Relaxed structures: PbCO2Cl

In PbCO2Cl, one C atom in 8 was replaced by B or P. All runs used one cell of 40 atoms, in which the atoms and the lattice relaxed.

B substituting for C in PbCO2Cl (C2/m), 1 in 8, spin-polarized, relaxed in HSE06:
{"group": "C2", "cell": {"a": 12.093, "b": 11.992, "c": 10.875, "beta": 117.97}, "sites": [["B", "2a", 0, 0.8393, 0], ["C", "2a", 0, 0.1871, 0], ["C", "2a", 0, 0.3164, 0], ["C", "2a", 0, 0.6723, 0], ["C", "4c", 0.2484, 0.562, 0.9957], ["C", "4c", 0.2486, 0.4328, 0.9943], ["Cl", "4c", 0.0804, 0.7462, 0.3853], ["Cl", "4c", 0.0806, 0.2528, 0.3843], ["Cl", "4c", 0.1692, 0.4959, 0.6147], ["Cl", "4c", 0.175, 0.9926, 0.6217], ["O", "4c", 0.0787, 0.1397, 0.1079], ["O", "4c", 0.0805, 0.3646, 0.1063], ["O", "4c", 0.081, 0.6338, 0.1089], ["O", "4c", 0.083, 0.8707, 0.1228], ["O", "4c", 0.1666, 0.61, 0.8902], ["O", "4c", 0.168, 0.3853, 0.8875], ["O", "4c", 0.1702, 0.8845, 0.9001], ["O", "4c", 0.1705, 0.109, 0.8979], ["Pb", "4c", 0.0041, 0.9967, 0.2679], ["Pb", "4c", 0.0092, 0.499, 0.2812], ["Pb", "4c", 0.2434, 0.2621, 0.7211], ["Pb", "4c", 0.2447, 0.7548, 0.7235]]}

B substituting for C in PbCO2Cl (C2/m), 1 in 8, spin-polarized, relaxed in PBEsol:
{"group": "C2", "cell": {"a": 11.77, "b": 11.707, "c": 10.599, "beta": 118.05}, "sites": [["B", "2a", 0, 0.8328, 0], ["C", "2a", 0, 0.1853, 0], ["C", "2a", 0, 0.3177, 0], ["C", "2a", 0, 0.6752, 0], ["C", "4c", 0.2491, 0.5645, 0.9978], ["C", "4c", 0.2492, 0.4322, 0.9965], ["Cl", "4c", 0.0787, 0.2529, 0.3865], ["Cl", "4c", 0.0788, 0.7475, 0.3877], ["Cl", "4c", 0.1696, 0.4988, 0.6134], ["Cl", "4c", 0.175, 0.9971, 0.6166], ["O", "4c", 0.0831, 0.136, 0.1106], ["O", "4c", 0.0844, 0.3674, 0.1095], ["O", "4c", 0.0846, 0.6317, 0.1111], ["O", "4c", 0.0888, 0.8712, 0.1242], ["O", "4c", 0.1645, 0.3829, 0.8868], ["O", "4c", 0.1646, 0.6141, 0.8882], ["O", "4c", 0.1662, 0.8819, 0.8946], ["O", "4c", 0.167, 0.1132, 0.8918], ["Pb", "4c", 0.0248, 0.9957, 0.2733], ["Pb", "4c", 0.0268, 0.4984, 0.2855], ["Pb", "4c", 0.2243, 0.2559, 0.7214], ["Pb", "4c", 0.2253, 0.7531, 0.7219]]}

B substituting for C in PbCO2Cl (C2/m), 1 in 8, spin-polarized, relaxed in r2SCAN:
{"group": "C2", "cell": {"a": 11.878, "b": 11.797, "c": 10.712, "beta": 118.0}, "sites": [["B", "2a", 0, 0.8368, 0], ["C", "2a", 0, 0.1853, 0], ["C", "2a", 0, 0.317, 0], ["C", "2a", 0, 0.6722, 0], ["C", "4c", 0.249, 0.4326, 0.9963], ["C", "4c", 0.249, 0.5642, 0.9974], ["Cl", "4c", 0.0778, 0.2527, 0.3847], ["Cl", "4c", 0.0783, 0.7474, 0.3855], ["Cl", "4c", 0.1701, 0.4984, 0.6145], ["Cl", "4c", 0.176, 0.9968, 0.6185], ["O", "4c", 0.082, 0.1366, 0.109], ["O", "4c", 0.0833, 0.3661, 0.1078], ["O", "4c", 0.0838, 0.6311, 0.1098], ["O", "4c", 0.0877, 0.8709, 0.1229], ["O", "4c", 0.1655, 0.6132, 0.8896], ["O", "4c", 0.1657, 0.3839, 0.8882], ["O", "4c", 0.1675, 0.8831, 0.8961], ["O", "4c", 0.1679, 0.1124, 0.894], ["Pb", "4c", 0.0218, 0.9963, 0.2714], ["Pb", "4c", 0.0244, 0.4985, 0.2838], ["Pb", "4c", 0.2267, 0.257, 0.7235], ["Pb", "4c", 0.2284, 0.7533, 0.7248]]}

P substituting for C in PbCO2Cl (C2/m), 1 in 8, spin-polarized, relaxed in HSE06 (doubtful: the cell's symmetry or starting geometry may have kept it from a lower structure):
{"group": "C2", "cell": {"a": 12.035, "b": 12.047, "c": 10.797, "beta": 117.84}, "sites": [["C", "2a", 0, 0.1733, 0], ["C", "2a", 0, 0.6834, 0], ["C", "2a", 0, 0.8118, 0], ["C", "4c", 0.247, 0.5664, 0.9979], ["C", "4c", 0.2478, 0.4378, 0.9997], ["Cl", "4c", 0.0806, 0.2504, 0.3848], ["Cl", "4c", 0.0811, 0.7493, 0.3872], ["Cl", "4c", 0.1709, 0.0064, 0.6161], ["Cl", "4c", 0.1736, 0.5034, 0.6186], ["O", "4c", 0.0795, 0.1256, 0.1115], ["O", "4c", 0.0797, 0.6357, 0.1077], ["O", "4c", 0.0803, 0.8588, 0.1076], ["O", "4c", 0.092, 0.3774, 0.1299], ["O", "4c", 0.1626, 0.3894, 0.896], ["O", "4c", 0.1661, 0.6132, 0.8906], ["O", "4c", 0.1684, 0.8908, 0.8959], ["O", "4c", 0.173, 0.1145, 0.8946], ["P", "2a", 0, 0.3183, 0], ["Pb", "4c", 0.0073, 0.0032, 0.2689], ["Pb", "4c", 0.0154, 0.4994, 0.2782], ["Pb", "4c", 0.2346, 0.7396, 0.7117], ["Pb", "4c", 0.2414, 0.2452, 0.7261]]}

P substituting for C in PbCO2Cl (C2/m), 1 in 8, spin-polarized, relaxed in PBEsol (doubtful: the cell's symmetry or starting geometry may have kept it from a lower structure):
{"group": "C2", "cell": {"a": 11.758, "b": 11.791, "c": 10.558, "beta": 117.87}, "sites": [["C", "2a", 0, 0.1719, 0], ["C", "2a", 0, 0.6834, 0], ["C", "2a", 0, 0.8144, 0], ["C", "4c", 0.248, 0.5657, 0.9989], ["C", "4c", 0.2481, 0.4347, 0.0022], ["Cl", "4c", 0.0778, 0.7502, 0.388], ["Cl", "4c", 0.0796, 0.2507, 0.3856], ["Cl", "4c", 0.1703, 0.0038, 0.6116], ["Cl", "4c", 0.1734, 0.5006, 0.6178], ["O", "4c", 0.0835, 0.6341, 0.1104], ["O", "4c", 0.0845, 0.8633, 0.1099], ["O", "4c", 0.0856, 0.1234, 0.1126], ["O", "4c", 0.0986, 0.3819, 0.1319], ["O", "4c", 0.159, 0.3838, 0.8965], ["O", "4c", 0.164, 0.6143, 0.8884], ["O", "4c", 0.165, 0.886, 0.8898], ["O", "4c", 0.1686, 0.1159, 0.891], ["P", "2a", 0, 0.3212, 0], ["Pb", "4c", 0.0251, 0.0032, 0.2749], ["Pb", "4c", 0.03, 0.5002, 0.2858], ["Pb", "4c", 0.2158, 0.746, 0.7159], ["Pb", "4c", 0.2247, 0.2467, 0.7253]]}

P substituting for C in PbCO2Cl (C2/m), 1 in 8, spin-polarized, relaxed in r2SCAN (doubtful: the cell's symmetry or starting geometry may have kept it from a lower structure):
{"group": "C2", "cell": {"a": 11.877, "b": 11.876, "c": 10.676, "beta": 117.94}, "sites": [["C", "2a", 0, 0.1829, 0], ["C", "2a", 0, 0.3133, 0], ["C", "2a", 0, 0.6712, 0], ["C", "4c", 0.2478, 0.0668, 0.9984], ["C", "4c", 0.2491, 0.9362, 0], ["Cl", "4c", 0.0766, 0.2499, 0.3863], ["Cl", "4c", 0.079, 0.7505, 0.3836], ["Cl", "4c", 0.1716, 0.5027, 0.6139], ["Cl", "4c", 0.1736, 0.0014, 0.618], ["O", "4c", 0.0827, 0.1343, 0.1087], ["O", "4c", 0.0833, 0.3616, 0.1085], ["O", "4c", 0.0842, 0.6228, 0.1113], ["O", "4c", 0.0965, 0.8794, 0.1295], ["O", "4c", 0.1626, 0.8866, 0.8941], ["O", "4c", 0.1646, 0.1149, 0.89], ["O", "4c", 0.1657, 0.388, 0.8934], ["O", "4c", 0.1701, 0.6158, 0.8922], ["P", "2a", 0, 0.8186, 0], ["Pb", "4c", 0.0232, 0.5031, 0.2713], ["Pb", "4c", 0.0285, 0.0003, 0.2832], ["Pb", "4c", 0.2176, 0.2462, 0.7152], ["Pb", "4c", 0.2264, 0.7466, 0.7291]]}
